Crystal record: PdNiIn2 (P4/mmm)

The starting structure is a calculated one from the Alexandria database (agm001135183).

Structure relaxed by r2SCAN in our DFT code. Relaxed separately: PBEsol (our DFT code).

Computing times, on virtual CPUs of a shared AMD EPYC server
Method | k-points | One run
r2SCAN (our DFT code) | 13×13×6 | 38 s on 1 CPU
PBEsol (our DFT code) | 13×13×6 | 21 s on 1 CPU
MS2 (GPAW) | 13×13×6 | not given
MGGAC (VASP) | 13×13×6 | not given
HSE06 (our DFT code) | 11×11×5 | 37 s on 4 CPUs
HISS (our DFT code) | 11×11×5 | 39 s on 4 CPUs
One run is the wall time to compute the 4-atom cell from scratch, at fixed geometry with those k-points, plus any analysis of its bands, orbitals and charges, which differs between methods.

The properties listed below are for a state with no moment on Ni. The plasma energy is the unscreened one, from the bands' slopes on the Fermi surface, which was sampled on a fine grid of its own, and not on the k-mesh. It is not the plasmon's energy, which is shifted by transitions between bands. Among metals that have been measured, Drude fits to optical data mostly come within 10% of such values for simple and noble metals. They are up to about 40% lower for transition metals and their compounds, and lower still for strongly correlated ones. The mean over directions is a root mean square. The resistivity is only the part that phonons cause in a perfect, ordered crystal, by the Boltzmann equation with harmonic phonons and no thermal expansion. In tests, half of 74 compounds measured 1.1 to 2 times r2SCAN's value, or 1.2 to 2.1 times PBEsol's, in part from their defects. A quarter measured more, carbides often several times as much, and a few about a third less than was computed. The mean over directions is the inverse of the mean conductivity, and is near a polycrystal's value.

data_PdNiIn2
_symmetry_space_group_name_H-M 'P4/mmm'
_symmetry_Int_Tables_number 123
_cell_length_a 3.162
_cell_length_b 3.162
_cell_length_c 6.511
_cell_angle_alpha 90
_cell_angle_beta 90
_cell_angle_gamma 90
loop_
_atom_site_label
_atom_site_fract_x
_atom_site_fract_y
_atom_site_fract_z
Ni1 0 0 0
Pd1 0 0 0.5
In1 0.5 0.5 0.2354

Property | Method and value
Formation energy (eV/atom) | r2SCAN gives −0.335, PBEsol gives −0.323
Volume per atom (Å³) | r2SCAN gives 16.28, PBEsol gives 16.02
Resistivity from phonons at 300 K (mean over directions), in μΩ cm | r2SCAN gives 9.8, PBEsol gives 10.3
Drude plasma energy (mean over directions), in eV | r2SCAN gives 7.19, PBEsol gives 7.05

It has no band gap in r2SCAN. It has none in HSE06 or HISS either.

At 0 K, r2SCAN finds no imaginary vibration in a supercell of 128 atoms.